Relaxed structures: Ag2CdGeS4

In Ag2CdGeS4, one Ge atom in 4 was replaced by Be, C or Re. All runs used one cell of 32 atoms, in which the atoms and the lattice relaxed.

Ag2CdGeS4 (Pmn21), relaxed in LC-ωPBE:
{"group": "Pmn2_1", "cell": {"a": 7.717, "b": 7.067, "c": 6.587}, "sites": [["Ag", "4b", 0.2428, 0.17, 0.9966], ["Cd", "2a", 0, 0.3581, 0.481], ["Ge", "2a", 0, 0.6725, 0.9835], ["S", "2a", 0, 0.3838, 0.8639], ["S", "2a", 0, 0.6755, 0.316], ["S", "4b", 0.2311, 0.8264, 0.8785]]}

Be substituting for Ge in Ag2CdGeS4 (Pmn21), 1 in 4, spin-polarized, relaxed in r2SCAN:
32
Lattice="0 7.0786 6.5961 0 -7.1178 6.6375 7.6443 -0.0196 6.6168" pbc="T T T"
Ag 1.958 1.192 3.244
Cd 0 -2.666 3.522
S 2.033 -1.21 4.161
S 0 2.25 4.488
S 0 -4.888 4.634
Be 0 -4.89 6.732
Ag 5.863 -1.158 6.714
Ge 0 2.284 6.706
Cd 3.925 2.516 6.713
Ag 1.623 -1.274 6.764
S 1.714 -5.872 7.415
S 1.815 1.18 7.396
S 5.93 1.227 7.394
S 0 -2.939 7.52
S 0 4.346 7.528
S 3.784 -2.241 7.778
Ag 1.876 1.249 9.93
Ag 5.687 1.172 9.861
Cd 0 -2.577 10.01
Ge 3.817 -2.311 10.021
Ge 3.828 4.787 10.001
S 3.818 2.681 10.747
S 5.614 5.891 10.748
S 3.826 -4.417 10.767
S 2.031 -1.207 10.768
S 5.611 -1.229 10.777
Ag 1.782 -1.178 13.331
Cd 3.719 2.496 13.33
Ag 6.021 -1.294 13.38
S 5.829 1.16 14.013
S 3.86 -2.26 14.395
Ag 5.768 1.229 16.547

Be substituting for Ge in Ag2CdGeS4 (Pmn21), 1 in 4, spin-polarized, relaxed in PBEsol (doubtful):
32
Lattice="0 6.9471 6.5469 0 -6.9664 6.5674 7.6098 -0.0096 6.5571" pbc="T T T"
Ag 1.958 1.21 3.229
Cd 0 -2.595 3.473
S 2.007 -1.147 4.129
S 0 2.195 4.42
S 0 -4.792 4.588
Ag 1.704 -1.261 6.637
Ag 5.808 -1.146 6.626
Be 0 -4.757 6.681
Ge 0 2.249 6.651
Cd 3.908 2.451 6.683
S 1.693 -5.762 7.368
S 0 -2.805 7.41
S 1.815 1.14 7.362
S 5.917 1.194 7.357
S 0 4.331 7.457
S 3.789 -2.175 7.692
Ag 1.851 1.242 9.84
Ag 5.651 1.2 9.786
Cd 0 -2.498 9.871
Ge 3.803 -2.257 9.941
Ge 3.807 4.7 9.931
S 3.825 -4.37 10.688
S 2.005 -1.151 10.688
S 5.603 -1.157 10.686
S 3.785 2.586 10.678
S 5.605 5.806 10.678
Ag 5.906 -1.271 13.194
Ag 1.802 -1.156 13.184
Cd 3.701 2.441 13.24
S 5.795 1.13 13.919
S 3.821 -2.184 14.249
Ag 5.759 1.233 16.397

C substituting for Ge in Ag2CdGeS4 (Pmn21), 1 in 4, relaxed in r2SCAN:
32
Lattice="0 6.9982 6.5643 0 -7.0359 6.6041 7.6492 -0.0189 6.5842" pbc="T T T"
Ag 1.912 1.262 3.109
Cd 0 -2.479 3.619
S 2.09 -1.098 4.125
S 0 2.141 4.562
S 0 -4.706 4.834
Ag 1.742 -1.324 6.632
Ag 5.99 -1.134 6.604
C 0 -4.741 6.692
Cd 3.873 2.513 6.674
Ge 0 2.213 6.774
S 6.139 1.33 7.247
S 1.51 -5.687 7.267
S 0 -3.024 7.375
S 1.817 1.105 7.465
S 0 4.256 7.627
S 3.898 -2.206 7.741
Ag 5.738 1.243 9.693
Cd 0 -2.717 9.925
Ge 3.824 4.714 9.943
Ge 3.825 -2.303 9.963
Ag 1.816 1.182 9.991
S 5.673 5.748 10.648
S 3.822 -4.39 10.717
S 1.977 -1.269 10.668
S 5.559 -1.117 10.709
S 3.827 2.627 10.697
Ag 5.907 -1.343 13.217
Ag 1.659 -1.152 13.188
Cd 3.776 2.494 13.258
S 5.832 1.086 14.05
S 3.751 -2.225 14.325
Ag 5.834 1.163 16.576

C substituting for Ge in Ag2CdGeS4 (Pmn21), 1 in 4, relaxed in PBEsol:
32
Lattice="0 6.8687 6.4981 0 -6.8977 6.529 7.6142 -0.0145 6.5135" pbc="T T T"
Ag 1.89 1.263 3.071
Cd 0 -2.416 3.585
S 2.069 -1.047 4.097
S 0 2.081 4.489
S 0 -4.637 4.756
Ag 5.95 -1.118 6.519
C 0 -4.646 6.612
Ag 1.77 -1.312 6.555
Cd 3.849 2.45 6.614
Ge 0 2.177 6.709
S 1.505 -5.587 7.195
S 6.109 1.296 7.18
S 0 -2.924 7.269
S 1.816 1.061 7.415
S 0 4.232 7.55
S 3.894 -2.14 7.629
Ag 5.724 1.248 9.584
Cd 0 -2.65 9.796
Ge 3.804 4.628 9.844
Ge 3.81 -2.255 9.86
Ag 1.817 1.185 9.893
S 3.796 -4.354 10.604
S 1.953 -1.219 10.567
S 5.545 -1.061 10.611
S 3.819 2.529 10.588
S 5.661 5.664 10.551
Ag 1.664 -1.132 13.032
Ag 5.844 -1.326 13.068
Cd 3.765 2.435 13.127
S 5.798 1.046 13.928
S 3.72 -2.154 14.143
Ag 5.798 1.17 16.406

C substituting for Ge in Ag2CdGeS4 (Pmn21), 1 in 4, relaxed in HSE06:
32
Lattice="0 7.0425 6.5783 0 -7.0666 6.6034 7.6937 -0.012 6.5908" pbc="T T T"
Ag 1.904 1.239 3.154
Cd 0 -2.531 3.603
S 2.093 -1.147 4.117
S 0 2.202 4.564
S 0 -4.745 4.844
Ag 1.81 -1.303 6.648
Ag 5.996 -1.112 6.61
C 0 -4.748 6.697
Cd 3.905 2.532 6.683
Ge 0 2.256 6.774
S 1.502 -5.682 7.278
S 6.192 1.373 7.265
S 0 -3.028 7.351
S 1.816 1.151 7.463
S 0 4.299 7.62
S 3.766 4.82 7.742
S 3.928 -2.235 7.755
Ag 5.79 1.227 9.744
Cd 0 -2.697 9.905
Ge 3.848 -2.317 9.974
Ag 1.863 1.198 10.011
Ge 3.846 4.738 9.961
S 3.829 -4.4 10.728
S 2 -1.278 10.663
S 5.6 -1.159 10.708
S 3.864 2.655 10.716
S 5.694 5.777 10.65
Ag 5.884 -1.315 13.239
Ag 1.697 -1.124 13.201
Cd 3.789 2.52 13.274
S 5.878 1.139 14.053
Ag 5.831 1.185 16.602

C substituting for Ge in Ag2CdGeS4 (Pmn21), 1 in 4, relaxed in LC-ωPBE:
32
Lattice="0 6.9694 6.5031 0 -6.9998 6.5349 7.581 -0.0152 6.519" pbc="T T T"
Ag 1.88 1.22 3.113
Cd 0 -2.502 3.566
S 2.064 -1.139 4.069
S 0 2.188 4.526
S 0 -4.684 4.792
Ag 5.914 -1.101 6.538
C 0 -4.708 6.625
Ag 1.766 -1.294 6.574
Cd 3.847 2.502 6.607
Ge 0 2.224 6.704
S 1.489 -5.626 7.194
S 6.092 1.359 7.178
S 0 -3.007 7.291
S 1.794 1.141 7.373
S 0 4.233 7.546
S 3.869 -2.226 7.678
S 3.712 4.759 7.662
Ag 5.701 1.205 9.632
Cd 0 -2.681 9.803
Ge 3.79 4.691 9.849
Ge 3.791 -2.294 9.864
Ag 1.835 1.174 9.899
S 1.968 -1.277 10.541
S 5.613 5.707 10.525
S 3.773 -4.342 10.62
S 5.517 -1.155 10.588
S 3.808 2.643 10.604
Ag 5.815 -1.309 13.093
Ag 1.667 -1.117 13.057
Cd 3.734 2.487 13.126
S 5.787 1.126 13.892
Ag 5.746 1.159 16.418

Re substituting for Ge in Ag2CdGeS4 (Pmn21), 1 in 4, spin-polarized, relaxed in r2SCAN:
32
Lattice="0 7.0623 6.6346 0 -7.0943 6.6684 7.8305 -0.016 6.6515" pbc="T T T"
Cd 0 -2.581 3.432
Ag 2.045 1.198 3.37
S 2.093 -1.225 4.14
S 0 2.282 4.496
S 0 -4.829 4.591
Ag 5.846 -1.26 6.698
Ag 1.793 -1.225 6.66
Ge 0 2.331 6.718
Re 0 -4.886 6.836
Cd 3.898 2.515 6.767
S 1.793 1.206 7.446
S 1.873 -5.921 7.514
S 5.957 1.158 7.497
S 0 4.413 7.5
S 0 -2.773 7.574
S 3.834 -2.274 7.866
Ag 1.972 1.209 9.954
Ag 5.785 1.182 10.021
Cd 0 -2.493 10.118
Ge 3.908 -2.326 10.093
Ge 3.923 4.752 10.077
S 2.118 -1.199 10.833
S 5.737 -1.241 10.792
S 5.712 5.879 10.816
S 3.94 -4.411 10.873
S 3.89 2.668 10.856
Ag 1.984 -1.276 13.349
Ag 6.038 -1.241 13.311
Cd 3.932 2.499 13.418
S 6.037 1.19 14.098
S 3.996 -2.29 14.517
Ag 5.858 1.193 16.606

Re substituting for Ge in Ag2CdGeS4 (Pmn21), 1 in 4, spin-polarized, relaxed in PBEsol:
32
Lattice="0 6.9318 6.5677 0 -6.9543 6.5916 7.8026 -0.0113 6.5796" pbc="T T T"
Ag 2.026 1.184 3.34
Cd 0 -2.525 3.378
S 2.069 -1.185 4.114
S 0 2.228 4.407
S 0 -4.757 4.54
Ag 1.817 -1.203 6.587
Ag 5.81 -1.242 6.619
Ge 0 2.3 6.639
Cd 3.887 2.442 6.697
Re 0 -4.789 6.772
S 5.946 1.121 7.442
S 1.793 1.169 7.393
S 0 4.397 7.407
S 1.857 -5.822 7.454
S 0 -2.673 7.461
S 3.82 -2.212 7.743
Ag 1.952 1.221 9.853
Ag 5.777 1.173 9.919
Cd 0 -2.409 9.992
Ge 3.893 -2.275 9.985
Ge 3.909 4.668 9.973
S 3.925 -4.378 10.748
S 5.734 -1.196 10.694
S 2.097 -1.142 10.73
S 3.878 2.565 10.736
S 5.706 5.801 10.718
Ag 1.993 -1.254 13.198
Ag 5.985 -1.214 13.167
Cd 3.916 2.431 13.276
S 6.01 1.157 13.973
S 3.982 -2.223 14.322
Ag 5.851 1.21 16.433

Re substituting for Ge in Ag2CdGeS4 (Pmn21), 1 in 4, spin-polarized, relaxed in HSE06:
32
Lattice="0 7.1086 6.647 0 -7.1395 6.6795 7.8675 -0.0155 6.6632" pbc="T T T"
Cd 0 -2.584 3.436
Ag 2.039 1.191 3.387
S 2.114 -1.254 4.144
S 0 2.308 4.514
S 0 -4.832 4.588
Ag 1.851 -1.224 6.689
Ag 5.886 -1.246 6.718
Ge 0 2.351 6.735
Re 0 -4.882 6.835
Cd 3.912 2.535 6.77
S 1.873 -5.922 7.512
S 1.797 1.235 7.454
S 5.995 1.202 7.496
S 0 4.43 7.516
S 0 -2.771 7.583
S 3.877 -2.308 7.885
Ag 1.978 1.195 9.989
Cd 0 -2.524 10.13
Ge 3.928 -2.356 10.11
Ag 5.828 1.175 10.05
Ge 3.939 4.768 10.094
S 5.754 -1.269 10.807
S 2.132 -1.24 10.84
S 5.735 5.884 10.824
S 3.955 -4.438 10.886
S 3.912 2.686 10.87
Ag 1.981 -1.262 13.381
Ag 6.016 -1.239 13.352
Cd 3.955 2.519 13.433
S 6.07 1.219 14.117
S 3.991 -2.324 14.548
Ag 5.89 1.18 16.652

Re substituting for Ge in Ag2CdGeS4 (Pmn21), 1 in 4, spin-polarized, relaxed in LC-ωPBE:
32
Lattice="0 7.0455 6.5802 0 -7.0761 6.6123 7.7554 -0.0153 6.5962" pbc="T T T"
Ag 2.006 1.191 3.349
Cd 0 -2.556 3.416
S 2.083 -1.242 4.092
S 0 -4.773 4.531
S 0 2.307 4.485
Ag 5.817 -1.254 6.641
Ag 1.83 -1.209 6.608
Ge 0 2.324 6.675
Cd 3.842 2.526 6.696
Re 0 -4.855 6.783
S 1.887 -5.882 7.431
S 1.775 1.228 7.371
S 5.869 1.179 7.415
S 0 -2.74 7.529
S 0 4.365 7.465
S 3.821 -2.3 7.818
S 3.934 4.761 7.802
Ag 1.959 1.175 9.882
Ag 5.749 1.175 9.946
Cd 0 -2.499 10.027
Ge 3.874 -2.331 10.01
Ge 3.881 4.73 9.994
S 5.673 -1.257 10.688
S 2.101 -1.236 10.724
S 5.654 5.825 10.708
S 3.9 -4.376 10.787
S 3.855 2.684 10.771
Ag 1.939 -1.269 13.237
Ag 5.926 -1.224 13.204
Cd 3.913 2.511 13.292
S 5.981 1.213 13.968
Ag 5.797 1.16 16.479
